Relaxed structures: NbSn3S7Se

In NbSn3S7Se, one Sn atom in 9 (site 3 of 3) was replaced by Ga, In or Bi. All runs used one cell of 36 atoms, in which the atoms and the lattice relaxed.

NbSn3S7Se (P3m1), relaxed in r2SCAN+D3(BJ):
{"group": "P3m1", "cell": {"a": 3.606, "c": 24.04}, "sites": [["Nb", "1c", "2/3", "1/3", 0.0575], ["S", "1a", 0, 0, 0.2514], ["S", "1a", 0, 0, 0.5016], ["S", "1a", 0, 0, 0.7517], ["S", "1a", 0, 0, 0.9992], ["S", "1b", "1/3", "2/3", 0.6248], ["S", "1c", "2/3", "1/3", 0.3745], ["S", "1c", "2/3", "1/3", 0.8749], ["Se", "1b", "1/3", "2/3", 0.1246], ["Sn", "1b", "1/3", "2/3", 0.3131], ["Sn", "1b", "1/3", "2/3", 0.8134], ["Sn", "1c", "2/3", "1/3", 0.5633]]}

NbSn3S7Se (P3m1), relaxed in rVV10:
{"group": "P3m1", "cell": {"a": 3.677, "c": 23.801}, "sites": [["Nb", "1b", "1/3", "2/3", 0.0574], ["S", "1a", 0, 0, 0.25], ["S", "1a", 0, 0, 0.4996], ["S", "1a", 0, 0, 0.749], ["S", "1a", 0, 0, 0.9986], ["S", "1b", "1/3", "2/3", 0.3771], ["S", "1b", "1/3", "2/3", 0.876], ["S", "1c", "2/3", "1/3", 0.6266], ["Se", "1c", "2/3", "1/3", 0.1262], ["Sn", "1b", "1/3", "2/3", 0.5632], ["Sn", "1c", "2/3", "1/3", 0.3138], ["Sn", "1c", "2/3", "1/3", 0.8126]]}

NbSn3S7Se (P3m1), relaxed in HSE06+D3(BJ):
{"group": "P3m1", "cell": {"a": 3.56, "c": 23.204}, "sites": [["Nb", "1c", "2/3", "1/3", 0.0582], ["S", "1a", 0, 0, 0.2488], ["S", "1a", 0, 0, 0.4994], ["S", "1a", 0, 0, 0.7499], ["S", "1a", 0, 0, 0.9976], ["S", "1b", "1/3", "2/3", 0.6265], ["S", "1c", "2/3", "1/3", 0.3759], ["S", "1c", "2/3", "1/3", 0.877], ["Se", "1b", "1/3", "2/3", 0.1276], ["Sn", "1b", "1/3", "2/3", 0.3125], ["Sn", "1b", "1/3", "2/3", 0.8136], ["Sn", "1c", "2/3", "1/3", 0.5631]]}

Ga substituting for Sn (site 3 of 3) in NbSn3S7Se (P3m1), 1 in 9, relaxed in r2SCAN+D3(BJ):
{"group": "P31m", "cell": {"a": 6.21, "c": 23.862}, "sites": [["Ga", "1a", 0, 0, 0.4376], ["Nb", "1a", 0, 0, 0.9415], ["Nb", "2b", "1/3", "2/3", 0.9415], ["S", "1a", 0, 0, 0.1253], ["S", "1a", 0, 0, 0.6239], ["S", "2b", "1/3", "2/3", 0.1253], ["S", "2b", "1/3", "2/3", 0.6238], ["S", "3c", 0, 0.3227, 0.377], ["S", "3c", 0, 0.6666, 0.25], ["S", "3c", 0, 0.6666, 0.7486], ["S", "3c", 0, 0.6667, 0.0005], ["S", "3c", 0, 0.6772, 0.4985], ["Se", "3c", 0, 0.3334, 0.8735], ["Sn", "2b", "1/3", "2/3", 0.4377], ["Sn", "3c", 0, 0.3334, 0.1881], ["Sn", "3c", 0, 0.3334, 0.6855]]}

Ga substituting for Sn (site 3 of 3) in NbSn3S7Se (P3m1), 1 in 9, relaxed in rVV10:
{"group": "P31m", "cell": {"a": 6.336, "c": 23.618}, "sites": [["Ga", "1a", 0, 0, 0.4376], ["Nb", "1a", 0, 0, 0.9417], ["Nb", "2b", "1/3", "2/3", 0.9417], ["S", "1a", 0, 0, 0.1247], ["S", "1a", 0, 0, 0.6207], ["S", "2b", "1/3", "2/3", 0.1247], ["S", "2b", "1/3", "2/3", 0.6205], ["S", "3c", 0, 0.3226, 0.3755], ["S", "3c", 0, 0.6665, 0.2533], ["S", "3c", 0, 0.6666, 0.7493], ["S", "3c", 0, 0.6667, 0.0013], ["S", "3c", 0, 0.6772, 0.5004], ["Se", "3c", 0, 0.3333, 0.872], ["Sn", "2b", "1/3", "2/3", 0.4377], ["Sn", "3c", 0, 0.3333, 0.1894], ["Sn", "3c", 0, 0.3335, 0.6841]]}

Ga substituting for Sn (site 3 of 3) in NbSn3S7Se (P3m1), 1 in 9, relaxed in HSE06+D3(BJ):
{"group": "P31m", "cell": {"a": 6.13, "c": 23.025}, "sites": [["Ga", "1a", 0, 0, 0.438], ["Nb", "1a", 0, 0, 0.9407], ["Nb", "2b", "1/3", "2/3", 0.9407], ["S", "1a", 0, 0, 0.123], ["S", "1a", 0, 0, 0.6226], ["S", "2b", "1/3", "2/3", 0.123], ["S", "2b", "1/3", "2/3", 0.6224], ["S", "3c", 0, 0.3228, 0.3755], ["S", "3c", 0, 0.6665, 0.2518], ["S", "3c", 0, 0.6666, 0.7513], ["S", "3c", 0, 0.6667, 0.002], ["S", "3c", 0, 0.6771, 0.5009], ["Se", "3c", 0, 0.3333, 0.8704], ["Sn", "2b", "1/3", "2/3", 0.438], ["Sn", "3c", 0, 0.3333, 0.188], ["Sn", "3c", 0, 0.3335, 0.6859]]}

In substituting for Sn (site 3 of 3) in NbSn3S7Se (P3m1), 1 in 9, relaxed in r2SCAN+D3(BJ):
{"group": "P31m", "cell": {"a": 6.245, "c": 23.903}, "sites": [["In", "1a", 0, 0, 0.4377], ["Nb", "1a", 0, 0, 0.9415], ["Nb", "2b", "1/3", "2/3", 0.9415], ["S", "1a", 0, 0, 0.1245], ["S", "1a", 0, 0, 0.6252], ["S", "2b", "1/3", "2/3", 0.1246], ["S", "2b", "1/3", "2/3", 0.6253], ["S", "3c", 0, 0.3405, 0.3751], ["S", "3c", 0, 0.6598, 0.5006], ["S", "3c", 0, 0.6667, 0.9999], ["S", "3c", 0, 0.6668, 0.7493], ["S", "3c", 0, 0.6669, 0.2485], ["Se", "3c", 0, 0.3333, 0.8739], ["Sn", "2b", "1/3", "2/3", 0.4378], ["Sn", "3c", 0, 0.3332, 0.187], ["Sn", "3c", 0, 0.3333, 0.6866]]}

In substituting for Sn (site 3 of 3) in NbSn3S7Se (P3m1), 1 in 9, relaxed in rVV10:
{"group": "P31m", "cell": {"a": 6.37, "c": 23.67}, "sites": [["In", "1a", 0, 0, 0.4379], ["Nb", "1a", 0, 0, 0.9417], ["Nb", "2b", "1/3", "2/3", 0.9417], ["S", "1a", 0, 0, 0.1235], ["S", "1a", 0, 0, 0.6223], ["S", "2b", "1/3", "2/3", 0.1237], ["S", "2b", "1/3", "2/3", 0.6224], ["S", "3c", 0, 0.3397, 0.3736], ["S", "3c", 0, 0.6601, 0.5025], ["S", "3c", 0, 0.6667, 0.0007], ["S", "3c", 0, 0.6668, 0.7503], ["S", "3c", 0, 0.667, 0.2514], ["Se", "3c", 0, 0.3333, 0.8724], ["Sn", "2b", "1/3", "2/3", 0.4379], ["Sn", "3c", 0, 0.3331, 0.188], ["Sn", "3c", 0, 0.3333, 0.6855]]}

In substituting for Sn (site 3 of 3) in NbSn3S7Se (P3m1), 1 in 9, relaxed in HSE06+D3(BJ):
{"group": "P31m", "cell": {"a": 6.165, "c": 23.065}, "sites": [["In", "1a", 0, 0, 0.4382], ["Nb", "1a", 0, 0, 0.9407], ["Nb", "2b", "1/3", "2/3", 0.9407], ["S", "1a", 0, 0, 0.1222], ["S", "1a", 0, 0, 0.6239], ["S", "2b", "1/3", "2/3", 0.1223], ["S", "2b", "1/3", "2/3", 0.624], ["S", "3c", 0, 0.3403, 0.3734], ["S", "3c", 0, 0.6592, 0.5031], ["S", "3c", 0, 0.6667, 0.0015], ["S", "3c", 0, 0.6668, 0.752], ["S", "3c", 0, 0.667, 0.2502], ["Se", "3c", 0, 0.3333, 0.8708], ["Sn", "2b", "1/3", "2/3", 0.4381], ["Sn", "3c", 0, 0.3332, 0.1868], ["Sn", "3c", 0, 0.3333, 0.6871]]}

Bi substituting for Sn (site 3 of 3) in NbSn3S7Se (P3m1), 1 in 9, relaxed in r2SCAN+D3(BJ):
{"group": "P31m", "cell": {"a": 6.282, "c": 23.974}, "sites": [["Bi", "1a", 0, 0, 0.4384], ["Nb", "1a", 0, 0, 0.9418], ["Nb", "2b", "1/3", "2/3", 0.9418], ["S", "1a", 0, 0, 0.1241], ["S", "1a", 0, 0, 0.6261], ["S", "2b", "1/3", "2/3", 0.1242], ["S", "2b", "1/3", "2/3", 0.6263], ["S", "3c", 0, 0.3525, 0.3741], ["S", "3c", 0, 0.6447, 0.502], ["S", "3c", 0, 0.6667, 0.9997], ["S", "3c", 0, 0.6668, 0.7491], ["S", "3c", 0, 0.667, 0.247], ["Se", "3c", 0, 0.3334, 0.8748], ["Sn", "2b", "1/3", "2/3", 0.4378], ["Sn", "3c", 0, 0.3332, 0.6873], ["Sn", "3c", 0, 0.3333, 0.1858]]}

Bi substituting for Sn (site 3 of 3) in NbSn3S7Se (P3m1), 1 in 9, relaxed in rVV10:
{"group": "P31m", "cell": {"a": 6.406, "c": 23.74}, "sites": [["Bi", "1a", 0, 0, 0.4389], ["Nb", "1a", 0, 0, 0.9418], ["Nb", "2b", "1/3", "2/3", 0.9418], ["S", "1a", 0, 0, 0.1229], ["S", "1a", 0, 0, 0.6233], ["S", "2b", "1/3", "2/3", 0.1231], ["S", "2b", "1/3", "2/3", 0.6236], ["S", "3c", 0, 0.3524, 0.3725], ["S", "3c", 0, 0.6438, 0.5043], ["S", "3c", 0, 0.6667, 0.0003], ["S", "3c", 0, 0.6669, 0.7504], ["S", "3c", 0, 0.6671, 0.2498], ["Se", "3c", 0, 0.3333, 0.8731], ["Sn", "2b", "1/3", "2/3", 0.438], ["Sn", "3c", 0, 0.3331, 0.6864], ["Sn", "3c", 0, 0.3332, 0.1866]]}

Bi substituting for Sn (site 3 of 3) in NbSn3S7Se (P3m1), 1 in 9, relaxed in HSE06+D3(BJ):
{"group": "P31m", "cell": {"a": 6.199, "c": 23.153}, "sites": [["Bi", "1a", 0, 0, 0.439], ["Nb", "1a", 0, 0, 0.941], ["Nb", "2b", "1/3", "2/3", 0.941], ["S", "1a", 0, 0, 0.1222], ["S", "1a", 0, 0, 0.6244], ["S", "2b", "1/3", "2/3", 0.1224], ["S", "2b", "1/3", "2/3", 0.6247], ["S", "3c", 0, 0.3514, 0.3725], ["S", "3c", 0, 0.6444, 0.5043], ["S", "3c", 0, 0.6667, 0.0013], ["S", "3c", 0, 0.6668, 0.7514], ["S", "3c", 0, 0.6671, 0.2491], ["Se", "3c", 0, 0.3333, 0.8717], ["Sn", "2b", "1/3", "2/3", 0.438], ["Sn", "3c", 0, 0.3331, 0.6875], ["Sn", "3c", 0, 0.3332, 0.1859]]}
